Computed properties of Li8Ag4Bi3Sb (P-43m)

This crystal was derived from Li2AuBi (F-43m) by replacing Au by Ag, then replacing 25% of the Bi by Sb in an ordered pattern.

Method
r2SCAN: meta-GGA DFT (our DFT code), gave the structure
PBEsol: plane-wave DFT (our DFT code), relaxed for itself
MACE-MPA-0: machine-learned potential, relaxed for itself

Computing times, on virtual CPUs of a shared Intel Xeon (Granite Rapids) server
Method | k-points | One run
r2SCAN (our DFT code) | 5×5×5 | 2.5 min on 1 CPU
r2SCAN (VASP) | 5×5×5 | not given
PBEsol (our DFT code) | 5×5×5 | 1.7 min on 1 CPU
MACE-MPA-0 | n/a | under 1 s on 1 CPU
One run is the wall time to compute the 16-atom cell from scratch, at fixed geometry with those k-points, plus any analysis of its bands, orbitals and charges, which differs between methods.

A machine-learned potential finds that this structure, once disturbed, distorts and gains at least 12 meV per atom.

Structure
The crystal is cubic (P-43m). Its primitive cell in extended XYZ format, in Å:
16
Lattice="6.7476 0 0 0 6.7476 0 0 0 6.7476" pbc="T T T"
Li 1.668 1.668 1.668
Li 1.668 5.08 5.08
Li 5.08 1.668 5.08
Li 5.08 5.08 1.668
Li 3.374 3.374 3.374
Li 3.374 0 0
Li 0 3.374 0
Li 0 0 3.374
Ag 5.1 5.1 5.1
Ag 5.1 1.648 1.648
Ag 1.648 5.1 1.648
Ag 1.648 1.648 5.1
Sb 0 0 0
Bi 0 3.374 3.374
Bi 3.374 0 3.374
Bi 3.374 3.374 0

Properties
Property | Method and value
Formation energy (eV/atom) | r2SCAN gives −0.418, PBEsol gives −0.399, MACE-MPA-0 gives −0.388
Volume per atom (Å³) | r2SCAN gives 19.20, PBEsol gives 18.64, MACE-MPA-0 gives 19.42

It has no band gap in r2SCAN.

Stability
At 0 K, PBEsol finds it unstable, with imaginary vibration at the zone centre (down to 25i cm⁻¹).